Ag5Cu3 (I4mm)

The starting structure is a calculated one from the Open Quantum Materials Database.

Method
Structure relaxed by r2SCAN in our DFT code. Relaxed separately: PBEsol (our DFT code) and the machine-learned potential MACE-MPA-0.

Computing times, on virtual CPUs of a shared AMD EPYC server
Method | k-points | One run
r2SCAN (our DFT code) | 9×9×9 | 1.8 min on 1 CPU
r2SCAN (VASP) | 9×9×9 | not given
PBEsol (our DFT code) | 9×9×9 | 64 s on 1 CPU
r2SCAN+SOC (our DFT code) | 9×9×9 | 2.2 min on 2 CPUs
OFR2 (VASP) | 9×9×9 | not given
HSE06 (our DFT code) | 9×9×9 | 72 s on 16 CPUs
MACE-MPA-0 | n/a | under 1 s on 1 CPU
One run is the wall time to compute the 8-atom cell from scratch, at fixed geometry with those k-points, plus any analysis of its bands, orbitals and charges, which differs between methods.

The density of states is a broadened average over interpolated bands, and can be 20% or more from the value at the Fermi level itself.

Structure
The crystal is tetragonal (I4mm). Its primitive cell in extended XYZ format, in Å:
8
Lattice="0 -3.9828 0 -3.9828 0 0 1.9914 -1.9914 -7.6326" pbc="T T T"
Cu -1.991 -1.991 -7.615
Cu -1.991 -3.983 -5.991
Cu 0 -1.991 -5.991
Ag -1.991 -1.991 -4.171
Ag -1.991 -1.991 -0.041
Ag 0 -3.983 -4.168
Ag -1.991 -3.983 -2.029
Ag 0 -1.991 -2.029

Properties
Formation energy (eV/atom): r2SCAN gives 0.086, PBEsol gives 0.073, MACE-MPA-0 gives 0.073
Volume per atom (Å³): r2SCAN gives 15.13, PBEsol gives 14.71, MACE-MPA-0 gives 15.84
Bulk modulus (GPa): PBEsol gives 133, MACE-MPA-0 gives 94
Density of states at E_F (states/eV per atom): r2SCAN gives 0.25, PBEsol gives 0.25
Shear modulus (GPa): PBEsol gives 37, MACE-MPA-0 gives 30
Debye temperature from elasticity (K): PBEsol gives 261, MACE-MPA-0 gives 235
Highest phonon at Γ (cm⁻¹): PBEsol gives 211, MACE-MPA-0 gives 182

It has no band gap in r2SCAN. It has none in HSE06 either.

Stability
At 0 K, PBEsol finds no imaginary vibration at the zone centre. In r2SCAN it is unstable against its elements.